Relaxed structures from a DFT study of Na on Hf's site in HfO2 (P42/nmc)

They can include metastable forms and reference structures, such as a clean host or a free molecule. Learned potentials proposed many of the starting structures, and made any amorphous part.

A periodic cell (Hf19NaO40, charge -1), relaxed in r2SCAN:
60
Lattice="3.5764 7.1528 -5.2019 3.5764 7.1528 5.2019 7.1528 -3.5764 -5.2019" pbc="T T T"
O 9.567 2.499 -7.977
O 8.143 4.636 -7.579
Hf 6.389 4.348 -6.416
Hf 9.88 4.404 -6.41
O 6.611 6.229 -5.713
O 9.729 6.217 -5.492
O 6.38 2.555 -5.445
O 9.863 2.639 -5.413
O 13.344 9.864 -5.328
O 4.674 4.529 -4.971
O 8.103 8.111 -5.041
O 8.071 4.381 -4.89
O 8.257 0.823 -4.683
O 11.255 8.067 -4.615
Hf 8.113 6.342 -4.063
Hf 8.163 -1.085 -3.956
Hf 4.383 2.675 -3.969
Hf 11.506 9.994 -4.004
Hf 8.08 9.827 -3.888
Hf 4.687 -0.789 -3.821
Hf 8.034 2.625 -3.784
Hf 4.182 6.225 -3.793
Hf 11.661 6.255 -3.812
O 6.228 6.11 -3.088
O 6.159 2.727 -2.877
O 9.747 6.07 -2.86
O 6.282 10.085 -2.85
O 6.489 -0.629 -2.848
O 2.721 2.554 -2.805
O 9.911 2.702 -2.804
O 9.907 9.899 -2.772
O 4.237 7.936 -2.55
O 8.147 8.077 -2.604
O 4.548 0.862 -2.373
O 4.333 4.483 -2.386
O 8.037 4.247 -2.289
O 8.216 11.749 -2.334
O 11.55 7.655 -2.058
O 8.107 1.266 -2.007
O 6.296 6.292 -1.613
Hf 2.734 0.871 -1.38
Hf 6.184 4.275 -1.427
Hf 9.817 4.464 -1.379
Hf 9.676 7.965 -1.335
Na 6.2 8.374 -1.276
Hf 6.414 11.673 -1.349
Hf 6.298 0.861 -1.24
Hf 2.588 4.429 -1.201
O 2.78 2.629 -0.219
O 6.225 2.691 -0.203
O 9.912 6.172 -0.202
O 6.209 10.178 -0.029
O 1.076 0.724 0.192
O 4.633 4.561 0.234
O 7.833 4.651 0.222
O 8.115 8.038 0.197
O 4.376 8.071 0.258
Hf 4.43 6.312 1.296
O 6.316 6.526 1.905
O 4.473 8.047 2.874

A periodic cell (Hf19NaO40, charge -2, atomic moments summing to 0.9 μB), relaxed in r2SCAN:
60
Lattice="3.5764 7.1528 -5.2019 3.5764 7.1528 5.2019 7.1528 -3.5764 -5.2019" pbc="T T T"
O 9.759 2.662 -7.994
O 8.122 4.843 -7.269
Hf 9.98 4.544 -6.558
Hf 6.333 4.476 -6.355
O 6.262 2.623 -5.489
O 9.659 2.825 -5.457
O 6.344 6.349 -5.427
O 9.701 6.305 -5.435
O 13.468 9.648 -5.432
O 11.551 7.92 -4.982
O 7.943 8.251 -5.018
O 8.068 0.94 -4.87
O 4.747 4.491 -4.836
O 7.812 4.518 -4.653
Hf 8.065 -1.009 -4.038
Hf 4.517 2.593 -4.038
Hf 7.942 6.463 -3.966
Hf 11.678 9.686 -3.99
Hf 11.358 6.172 -3.878
Hf 8.063 2.716 -3.785
Hf 4.452 6.224 -3.824
Hf 8.221 9.912 -3.768
O 6.269 10.075 -3.084
O 6.352 -0.695 -2.881
O 9.932 2.664 -2.871
O 6.179 2.662 -2.849
O 9.627 6.036 -2.834
O 6.273 6.078 -2.827
O 10.051 10.122 -2.849
O 4.407 8.065 -2.551
O 8.262 8.171 -2.528
O 4.42 0.943 -2.365
O 11.526 7.951 -2.387
O 8.04 1.11 -2.264
O 4.308 4.43 -2.303
O 8.133 11.607 -2.284
O 8.005 4.12 -2.012
Hf 6.234 0.952 -1.359
Hf 6.117 4.459 -1.361
Hf 6.267 11.576 -1.443
Hf 2.648 0.86 -1.349
Na 6.314 7.898 -1.288
Hf 9.836 4.368 -1.228
Hf 2.545 4.611 -1.218
Hf 9.791 7.968 -1.222
O 2.354 2.696 -0.61
O 6.528 9.891 -0.36
O 10.056 6.195 -0.335
O 6.298 2.741 -0.185
O 6.329 5.941 -0.027
O 0.896 0.747 0.179
O 4.36 8.043 0.218
O 4.235 4.471 0.267
O 8.252 7.899 0.283
O 8.476 4.42 0.558
Hf 4.547 6.284 1.26
Hf 8.009 6.201 1.415
O 6.18 9.763 1.83
O 6.206 6.343 2.418
O 4.442 8.105 2.81

A periodic cell (Hf19NaO40, charge -1), relaxed in HSE06:
60
Lattice="3.5764 7.1528 -5.2019 3.5764 7.1528 5.2019 7.1528 -3.5764 -5.2019" pbc="T T T"
O 9.718 2.752 -8.059
O 8.086 4.823 -7.442
Hf 9.945 4.465 -6.622
Hf 6.306 4.458 -6.459
O 6.33 2.631 -5.581
O 9.643 2.769 -5.475
O 9.752 6.162 -5.459
O 6.227 6.334 -5.532
O 13.332 9.794 -5.417
O 4.552 4.485 -5.049
O 8.025 8.079 -5.037
O 8.085 0.872 -4.863
O 7.796 4.511 -4.82
O 11.263 7.981 -4.816
Hf 8.103 -0.992 -4.003
Hf 4.235 2.726 -4.028
Hf 11.54 6.099 -4.001
Hf 4.407 6.297 -3.955
Hf 8.063 9.867 -3.97
Hf 7.943 2.7 -3.882
Hf 7.958 6.339 -3.94
Hf 11.547 9.695 -3.906
Hf 4.583 -0.715 -3.746
O 6.064 2.791 -2.993
O 6.253 10.135 -2.98
O 9.856 10.181 -2.965
O 2.549 2.583 -2.887
O 9.8 2.739 -2.881
O 6.19 6.096 -2.869
O 6.426 -0.688 -2.823
O 9.72 6.161 -2.845
O 4.39 8.039 -2.64
O 8.167 8.208 -2.581
O 4.195 4.478 -2.508
O 4.479 0.907 -2.365
O 8.09 11.814 -2.398
O 7.97 4.283 -2.258
O 11.502 8.142 -2.308
O 8.002 1.231 -2.17
Hf 6.026 4.335 -1.602
Hf 2.626 0.914 -1.42
Hf 9.774 4.457 -1.37
Na 6.261 8.137 -1.388
Hf 6.3 11.645 -1.413
Hf 2.521 4.559 -1.251
Hf 9.683 7.986 -1.298
Hf 6.245 0.85 -1.241
O 2.704 2.708 -0.324
O 6.19 2.736 -0.312
O 9.831 6.248 -0.237
O 6.119 10.068 -0.165
O 7.125 5.353 -0.037
O 0.874 0.879 0.064
O 4.478 4.658 0.069
O 4.442 7.941 0.121
O 8.06 8.08 0.216
O 8.21 4.472 0.32
Hf 4.368 6.278 1.335
O 6.223 6.544 2.136
O 4.374 8.061 2.754

A periodic cell (Hf19NaO40, charge -2, net moment 1 μB), relaxed in HSE06:
60
Lattice="3.5764 7.1528 -5.2019 3.5764 7.1528 5.2019 7.1528 -3.5764 -5.2019" pbc="T T T"
O 9.962 2.616 -8.002
O 8.234 4.525 -7.593
Hf 6.359 4.473 -6.573
Hf 9.87 4.476 -6.354
O 6.609 2.639 -5.784
O 9.624 2.675 -5.524
O 9.852 6.344 -5.505
O 6.201 6.234 -5.396
O 13.51 9.743 -5.397
O 8.065 0.814 -4.977
O 4.687 4.263 -4.988
O 7.971 7.994 -5.031
O 11.347 8.26 -4.969
O 8.067 4.568 -4.949
O 4.53 7.972 -4.413
Hf 8.008 2.7 -4.017
Hf 11.544 6.43 -4.038
Hf 8.105 9.8 -4.014
Hf 4.557 5.989 -3.929
Hf 8.018 6.331 -3.86
Hf 8.138 -0.836 -3.768
Hf 4.267 2.576 -3.839
Hf 11.774 9.888 -3.812
O 6.209 2.451 -3.139
O 9.887 10.261 -3.149
O 6.242 -0.629 -2.948
O 9.785 2.697 -2.916
O 9.833 6.03 -2.85
O 6.406 10.037 -2.872
O 2.481 2.584 -2.769
O 6.257 6.155 -2.805
O 8.356 8.113 -2.589
O 4.376 0.973 -2.386
O 4.426 4.332 -2.385
O 7.905 4.305 -2.361
O 11.565 8.089 -2.433
O 8.109 0.899 -2.326
O 4.431 8.304 -2.257
O 8.108 11.839 -2.28
Hf 6.253 0.969 -1.45
Hf 9.693 4.334 -1.39
Hf 6.338 11.582 -1.376
Hf 2.717 0.857 -1.256
Na 6.411 8.1 -1.306
Hf 2.628 4.446 -1.242
Hf 6.185 4.614 -1.242
Hf 9.842 7.906 -1.242
O 5.889 2.757 -0.525
O 9.873 6.098 -0.284
O 2.637 2.629 -0.22
O 6.137 10.047 -0.062
O 6.246 6.194 -0.038
O 8.061 4.394 0.174
O 8.23 8.06 0.217
O 4.276 4.569 0.263
O 4.233 8.058 0.467
Hf 8.084 6.24 1.226
Hf 4.583 6.283 1.437
O 6.403 6.259 2.433
O 4.458 7.722 3.199

A periodic cell (Hf19NaO40, charge -3), relaxed in HSE06:
60
Lattice="3.5764 7.1528 -5.2019 3.5764 7.1528 5.2019 7.1528 -3.5764 -5.2019" pbc="T T T"
O 9.807 2.459 -8.125
O 8.16 4.535 -7.517
Hf 6.353 4.471 -6.452
Hf 9.911 4.509 -6.457
O 6.435 2.643 -5.567
O 9.66 2.715 -5.565
O 6.325 6.303 -5.453
O 9.757 6.304 -5.526
O 13.471 9.722 -5.492
O 8.047 8.119 -5.006
O 8.114 0.846 -4.859
O 4.683 4.428 -4.894
O 7.987 4.515 -4.86
O 11.399 8.07 -4.88
Hf 8.065 -1.005 -3.938
Hf 4.365 2.66 -3.878
Hf 8.049 2.681 -3.903
Hf 4.468 6.233 -3.888
Hf 11.606 6.255 -3.918
Hf 8.033 6.362 -3.935
Hf 11.625 9.831 -3.908
Hf 8.052 9.852 -3.892
O 6.303 -0.68 -2.915
O 6.211 2.621 -2.945
O 9.887 2.748 -2.946
O 9.797 6.048 -2.914
O 6.266 6.112 -2.895
O 6.254 9.982 -2.895
O 9.865 10.066 -2.926
O 2.612 2.684 -2.799
O 4.306 8.016 -2.524
O 8.217 8.077 -2.519
O 4.426 0.955 -2.353
O 4.425 4.395 -2.284
O 11.513 7.988 -2.314
O 8.097 11.701 -2.283
O 8.086 1.079 -2.239
O 8.013 4.294 -2.241
Hf 9.84 4.377 -1.351
Hf 2.686 0.891 -1.301
Hf 6.258 0.982 -1.349
Hf 2.592 4.466 -1.252
Hf 6.219 4.541 -1.346
Na 6.261 8.043 -1.305
Hf 9.761 7.999 -1.253
Hf 6.301 11.546 -1.342
O 2.62 2.633 -0.251
O 6.205 2.791 -0.289
O 9.921 6.206 -0.322
O 6.291 6.088 -0.085
O 6.232 9.997 -0.087
O 0.898 0.814 0.192
O 8.279 4.441 0.323
O 4.263 4.508 0.309
O 4.326 8.039 0.287
O 8.196 8.048 0.291
Hf 4.581 6.276 1.324
Hf 8.069 6.253 1.285
O 6.332 6.259 2.404
O 4.522 7.989 2.846

A periodic cell (Hf19NaO40, charge -1), relaxed in DD-RSH-CAM:
60
Lattice="3.5764 7.1528 -5.2019 3.5764 7.1528 5.2019 7.1528 -3.5764 -5.2019" pbc="T T T"
O 9.72 2.747 -8.064
O 8.084 4.816 -7.443
Hf 9.938 4.465 -6.62
Hf 6.304 4.462 -6.458
O 6.326 2.636 -5.583
O 9.645 2.766 -5.48
O 9.757 6.167 -5.465
O 6.231 6.334 -5.537
O 13.335 9.796 -5.423
O 4.552 4.489 -5.042
O 8.027 8.078 -5.032
O 8.084 0.875 -4.862
O 7.801 4.51 -4.822
O 11.262 7.986 -4.814
Hf 8.1 -0.988 -4.002
Hf 4.238 2.732 -4.027
Hf 11.539 6.104 -4
Hf 4.406 6.3 -3.953
Hf 8.064 9.865 -3.971
Hf 7.944 2.701 -3.882
Hf 7.958 6.338 -3.942
Hf 11.548 9.698 -3.903
Hf 4.579 -0.714 -3.745
O 6.067 2.793 -2.994
O 6.253 10.137 -2.985
O 9.855 10.175 -2.967
O 2.551 2.575 -2.892
O 9.798 2.736 -2.884
O 6.19 6.088 -2.879
O 9.72 6.156 -2.851
O 6.418 -0.691 -2.83
O 4.382 8.039 -2.637
O 8.171 8.207 -2.578
O 4.199 4.473 -2.499
O 4.478 0.899 -2.359
O 8.089 11.815 -2.391
O 7.972 4.28 -2.258
O 11.505 8.14 -2.306
O 8 1.222 -2.173
Hf 6.031 4.333 -1.603
Hf 2.625 0.915 -1.42
Hf 9.777 4.459 -1.37
Na 6.258 8.156 -1.393
Hf 6.298 11.649 -1.414
Hf 9.687 7.991 -1.298
Hf 6.243 0.85 -1.241
Hf 2.523 4.556 -1.249
O 2.697 2.706 -0.327
O 6.183 2.733 -0.318
O 9.834 6.249 -0.244
O 6.121 10.075 -0.162
O 7.137 5.344 -0.039
O 0.876 0.88 0.071
O 4.476 4.655 0.078
O 4.429 7.945 0.131
O 8.072 8.083 0.225
O 8.205 4.477 0.321
Hf 4.366 6.279 1.338
O 6.221 6.541 2.135
O 4.374 8.058 2.759

A periodic cell (Hf19NaO40, charge -2, net moment 1 μB), relaxed in DD-RSH-CAM:
60
Lattice="3.5764 7.1528 -5.2019 3.5764 7.1528 5.2019 7.1528 -3.5764 -5.2019" pbc="T T T"
O 9.961 2.64 -8.003
O 8.21 4.526 -7.583
Hf 6.343 4.477 -6.571
Hf 9.826 4.47 -6.338
O 6.603 2.648 -5.771
O 9.617 2.665 -5.52
O 9.852 6.343 -5.509
O 6.21 6.236 -5.405
O 13.506 9.743 -5.405
O 8.064 0.811 -4.972
O 4.681 4.275 -4.988
O 7.968 7.996 -5.026
O 11.35 8.248 -4.957
O 8.077 4.562 -4.941
O 4.524 7.981 -4.412
Hf 8.014 2.69 -4.011
Hf 11.551 6.414 -4.037
Hf 8.1 9.799 -4.017
Hf 4.556 6.017 -3.939
Hf 8.023 6.335 -3.854
Hf 8.139 -0.844 -3.777
Hf 4.279 2.585 -3.843
Hf 11.766 9.885 -3.813
O 6.216 2.459 -3.129
O 9.88 10.247 -3.14
O 6.242 -0.647 -2.951
O 9.784 2.694 -2.914
O 9.839 6.035 -2.86
O 6.402 10.045 -2.883
O 2.494 2.589 -2.782
O 6.261 6.145 -2.816
O 8.355 8.111 -2.583
O 4.382 0.974 -2.384
O 4.421 4.344 -2.385
O 7.916 4.312 -2.353
O 11.574 8.088 -2.425
O 8.101 0.892 -2.32
O 8.106 11.838 -2.286
O 4.447 8.322 -2.198
Hf 6.249 0.961 -1.447
Hf 9.705 4.338 -1.387
Hf 6.333 11.581 -1.376
Hf 2.717 0.856 -1.262
Na 6.433 8.091 -1.296
Hf 2.631 4.442 -1.248
Hf 6.184 4.604 -1.25
Hf 9.848 7.917 -1.246
O 5.898 2.75 -0.52
O 9.857 6.107 -0.3
O 2.641 2.628 -0.233
O 6.139 10.046 -0.069
O 6.25 6.181 -0.045
O 8.073 4.391 0.184
O 8.234 8.064 0.225
O 4.277 4.562 0.261
O 4.228 8.051 0.457
Hf 8.082 6.241 1.22
Hf 4.576 6.28 1.426
O 6.394 6.259 2.422
O 4.463 7.731 3.171

A periodic cell (Hf19NaO40, charge -3), relaxed in DD-RSH-CAM:
60
Lattice="3.5764 7.1528 -5.2019 3.5764 7.1528 5.2019 7.1528 -3.5764 -5.2019" pbc="T T T"
O 9.806 2.458 -8.131
O 8.157 4.535 -7.512
Hf 6.35 4.472 -6.452
Hf 9.908 4.507 -6.455
O 6.435 2.645 -5.571
O 9.66 2.713 -5.569
O 6.326 6.303 -5.458
O 9.758 6.304 -5.53
O 13.472 9.725 -5.498
O 8.046 8.117 -5.001
O 8.116 0.847 -4.857
O 4.681 4.43 -4.889
O 7.985 4.514 -4.858
O 11.398 8.07 -4.874
Hf 8.065 -1.002 -3.939
Hf 4.369 2.661 -3.877
Hf 8.05 2.681 -3.903
Hf 4.468 6.235 -3.889
Hf 11.608 6.255 -3.918
Hf 8.034 6.359 -3.937
Hf 8.052 9.85 -3.893
Hf 11.625 9.831 -3.908
O 6.301 -0.683 -2.92
O 6.213 2.619 -2.947
O 9.885 2.75 -2.947
O 6.266 6.107 -2.901
O 9.799 6.05 -2.919
O 6.255 9.987 -2.902
O 9.865 10.066 -2.931
O 2.613 2.683 -2.803
O 4.299 8.018 -2.524
O 8.224 8.075 -2.519
O 4.426 0.956 -2.348
O 4.425 4.396 -2.28
O 11.516 7.988 -2.309
O 8.096 11.7 -2.279
O 8.084 1.079 -2.235
O 8.015 4.295 -2.237
Hf 9.841 4.38 -1.352
Hf 2.686 0.891 -1.301
Hf 6.258 0.98 -1.349
Hf 2.595 4.466 -1.252
Hf 6.221 4.539 -1.349
Na 6.261 8.043 -1.305
Hf 9.764 8.001 -1.251
Hf 6.299 11.548 -1.344
O 2.619 2.633 -0.256
O 6.204 2.789 -0.295
O 9.92 6.206 -0.326
O 6.288 6.08 -0.085
O 6.234 10.004 -0.087
O 0.899 0.816 0.197
O 8.28 4.441 0.329
O 4.265 4.506 0.315
O 4.321 8.039 0.294
O 8.201 8.047 0.297
Hf 4.577 6.276 1.325
Hf 8.067 6.253 1.285
O 6.33 6.26 2.4
O 4.522 7.988 2.851
